Relaxed structures: TeSe

The Se and Te atoms of TeSe were arranged in different patterns on the sites that they share. All patterns used one cell of 8 atoms, and the atoms and the lattice relaxed.

TeSe (P4/mmm), relaxed in PBEsol:
{"group": "P4/mmm", "cell": {"a": 4.092, "c": 3.17}, "sites": [["Se", "1b", 0, 0, 0.5], ["Te", "1d", 0.5, 0.5, 0.5]]}

TeSe (Cmcm), relaxed in PBEsol:
{"group": "Cmcm", "cell": {"a": 5.907, "b": 8.32, "c": 4.266}, "sites": [["Se", "4c", 0, 0.3786, 0.25], ["Te", "4c", 0, 0.1309, 0.75]]}

TeSe (I4/mmm), unstable to distortion according to a learned potential, relaxed in PBEsol:
{"group": "I4/mmm", "cell": {"a": 8.447, "c": 5.885}, "sites": [["Se", "8i", 0, 0.2488, 0], ["Te", "8j", 0, 0.2559, 0.5]]}

TeSe (Imma), unstable to distortion according to a learned potential, relaxed in PBEsol:
{"group": "Imma", "cell": {"a": 5.868, "b": 8.339, "c": 8.692}, "sites": [["Se", "4b", 0, 0, 0.5], ["Se", "4e", 0, 0.25, 0.2281], ["Te", "4a", 0, 0, 0], ["Te", "4e", 0, 0.25, 0.7273]]}
